Relaxed structures: C2HCl5

A uniaxial stress strained C2HCl5 along [001]. Positive strain is tensile. Indices refer to the conventional cell of the ordered crystal (Pnma). The atoms and the rest of the lattice relaxed, so that the only stress is the imposed one.

C2HCl5 (Pnma), relaxed in r2SCAN+D3(BJ):
{"group": "Pnma", "cell": {"a": 10.397, "b": 10.536, "c": 6.186}, "sites": [["C", "4c", 0.052, 0.25, 0.8383], ["C", "4c", 0.1854, 0.25, 0.9489], ["Cl", "4c", 0.0746, 0.75, 0.9711], ["Cl", "8d", 0.042, 0.1133, 0.671], ["Cl", "8d", 0.2076, 0.1119, 0.107], ["H", "4c", 0.2418, 0.75, 0.3226]]}

C2HCl5 (Pnma), relaxed in rVV10:
{"group": "Pnma", "cell": {"a": 10.291, "b": 10.451, "c": 6.121}, "sites": [["C", "4c", 0.0513, 0.25, 0.8366], ["C", "4c", 0.1858, 0.25, 0.9513], ["Cl", "4c", 0.0796, 0.75, 0.9718], ["Cl", "8d", 0.0422, 0.1107, 0.6652], ["Cl", "8d", 0.2078, 0.1093, 0.1134], ["H", "4c", 0.2389, 0.75, 0.3249]]}

C2HCl5 (Pnma), relaxed in r2SCAN+D4:
{"group": "Pnma", "cell": {"a": 10.453, "b": 10.559, "c": 6.195}, "sites": [["C", "4c", 0.0525, 0.25, 0.8387], ["C", "4c", 0.1856, 0.25, 0.9477], ["Cl", "4c", 0.0727, 0.75, 0.9697], ["Cl", "8d", 0.0419, 0.1135, 0.6718], ["Cl", "8d", 0.2084, 0.1123, 0.1055], ["H", "4c", 0.2424, 0.75, 0.3208]]}

C2HCl5 (Pnma), +0.8% uniaxial strain along [001], relaxed in r2SCAN+D3(BJ):
{"group": "Pnma", "cell": {"a": 10.364, "b": 10.529, "c": 6.238}, "sites": [["C", "4c", 0.0517, 0.25, 0.8387], ["C", "4c", 0.1854, 0.25, 0.9487], ["Cl", "4c", 0.0754, 0.75, 0.9725], ["Cl", "8d", 0.0417, 0.1132, 0.6727], ["Cl", "8d", 0.2075, 0.1119, 0.1057], ["H", "4c", 0.2414, 0.75, 0.3237]]}

C2HCl5 (Pnma), +0.8% uniaxial strain along [001], relaxed in rVV10:
{"group": "Pnma", "cell": {"a": 10.238, "b": 10.437, "c": 6.17}, "sites": [["C", "4c", 0.0508, 0.25, 0.837], ["C", "4c", 0.1857, 0.25, 0.952], ["Cl", "4c", 0.0813, 0.75, 0.9738], ["Cl", "8d", 0.0421, 0.1106, 0.6668], ["Cl", "8d", 0.2073, 0.1091, 0.113], ["H", "4c", 0.2383, 0.75, 0.3271]]}

C2HCl5 (Pnma), +0.8% uniaxial strain along [001], relaxed in r2SCAN+D4:
{"group": "Pnma", "cell": {"a": 10.409, "b": 10.56, "c": 6.24}, "sites": [["C", "4c", 0.0521, 0.25, 0.8388], ["C", "4c", 0.1854, 0.25, 0.9484], ["Cl", "4c", 0.0742, 0.75, 0.972], ["Cl", "8d", 0.042, 0.1135, 0.6729], ["Cl", "8d", 0.2077, 0.1123, 0.1052], ["H", "4c", 0.2418, 0.75, 0.3231]]}

C2HCl5 (Pnma), +1.6% uniaxial strain along [001], relaxed in r2SCAN+D3(BJ):
{"group": "Pnma", "cell": {"a": 10.316, "b": 10.511, "c": 6.287}, "sites": [["C", "4c", 0.0512, 0.25, 0.8394], ["C", "4c", 0.1854, 0.25, 0.9491], ["Cl", "4c", 0.0767, 0.75, 0.9736], ["Cl", "8d", 0.0414, 0.1129, 0.6747], ["Cl", "8d", 0.2074, 0.1117, 0.1049], ["H", "4c", 0.2409, 0.75, 0.3253]]}

C2HCl5 (Pnma), +1.6% uniaxial strain along [001], relaxed in rVV10:
{"group": "Pnma", "cell": {"a": 10.195, "b": 10.43, "c": 6.219}, "sites": [["C", "4c", 0.0506, 0.25, 0.8375], ["C", "4c", 0.1857, 0.25, 0.9526], ["Cl", "4c", 0.0825, 0.75, 0.9758], ["Cl", "8d", 0.0423, 0.1104, 0.6685], ["Cl", "8d", 0.207, 0.109, 0.1126], ["H", "4c", 0.2375, 0.75, 0.3294]]}

C2HCl5 (Pnma), +1.6% uniaxial strain along [001], relaxed in r2SCAN+D4:
{"group": "Pnma", "cell": {"a": 10.355, "b": 10.552, "c": 6.29}, "sites": [["C", "4c", 0.0516, 0.25, 0.8392], ["C", "4c", 0.1853, 0.25, 0.9489], ["Cl", "4c", 0.0758, 0.75, 0.9739], ["Cl", "8d", 0.0418, 0.1134, 0.6745], ["Cl", "8d", 0.2073, 0.1122, 0.1046], ["H", "4c", 0.2413, 0.75, 0.325]]}

C2HCl5 (Pnma), +2.4% uniaxial strain along [001], relaxed in r2SCAN+D3(BJ):
{"group": "Pnma", "cell": {"a": 10.239, "b": 10.531, "c": 6.337}, "sites": [["C", "4c", 0.0508, 0.25, 0.8389], ["C", "4c", 0.1851, 0.25, 0.9506], ["Cl", "4c", 0.0795, 0.75, 0.978], ["Cl", "8d", 0.0421, 0.1132, 0.6752], ["Cl", "8d", 0.206, 0.1119, 0.1056], ["H", "4c", 0.2397, 0.75, 0.3293]]}

C2HCl5 (Pnma), +2.4% uniaxial strain along [001], relaxed in rVV10:
{"group": "Pnma", "cell": {"a": 10.112, "b": 10.435, "c": 6.267}, "sites": [["C", "4c", 0.0493, 0.25, 0.8372], ["C", "4c", 0.1846, 0.25, 0.9544], ["Cl", "4c", 0.0863, 0.75, 0.9801], ["Cl", "8d", 0.0423, 0.1105, 0.6693], ["Cl", "8d", 0.2047, 0.1091, 0.1135], ["H", "4c", 0.2371, 0.75, 0.3338]]}

C2HCl5 (Pnma), +2.4% uniaxial strain along [001], relaxed in r2SCAN+D4:
{"group": "Pnma", "cell": {"a": 10.283, "b": 10.564, "c": 6.339}, "sites": [["C", "4c", 0.0512, 0.25, 0.8391], ["C", "4c", 0.1851, 0.25, 0.9504], ["Cl", "4c", 0.0783, 0.75, 0.9776], ["Cl", "8d", 0.0425, 0.1136, 0.6754], ["Cl", "8d", 0.2062, 0.1124, 0.1052], ["H", "4c", 0.2401, 0.75, 0.3288]]}

C2HCl5 (Pnma), +2.4% uniaxial strain along [001], other dimensions held, relaxed in r2SCAN+D3(BJ):
{"group": "Pnma", "cell": {"a": 10.403, "b": 10.531, "c": 6.337}, "sites": [["C", "4c", 0.0524, 0.25, 0.8398], ["C", "4c", 0.1853, 0.25, 0.9496], ["Cl", "4c", 0.075, 0.75, 0.9756], ["Cl", "8d", 0.0431, 0.1132, 0.6763], ["Cl", "8d", 0.207, 0.112, 0.1043], ["H", "4c", 0.2414, 0.75, 0.3271]]}

C2HCl5 (Pnma), +2.4% uniaxial strain along [001], other dimensions held, relaxed in rVV10:
{"group": "Pnma", "cell": {"a": 10.29, "b": 10.451, "c": 6.267}, "sites": [["C", "4c", 0.0514, 0.25, 0.838], ["C", "4c", 0.1855, 0.25, 0.9519], ["Cl", "4c", 0.0805, 0.75, 0.9764], ["Cl", "8d", 0.0429, 0.1107, 0.6703], ["Cl", "8d", 0.2069, 0.1094, 0.1107], ["H", "4c", 0.2387, 0.75, 0.3293]]}

C2HCl5 (Pnma), +2.4% uniaxial strain along [001], other dimensions held, relaxed in r2SCAN+D4:
{"group": "Pnma", "cell": {"a": 10.466, "b": 10.561, "c": 6.339}, "sites": [["C", "4c", 0.0526, 0.25, 0.8402], ["C", "4c", 0.1852, 0.25, 0.9486], ["Cl", "4c", 0.0734, 0.75, 0.9741], ["Cl", "8d", 0.0427, 0.1135, 0.6768], ["Cl", "8d", 0.2074, 0.1124, 0.1031], ["H", "4c", 0.2424, 0.75, 0.3254]]}
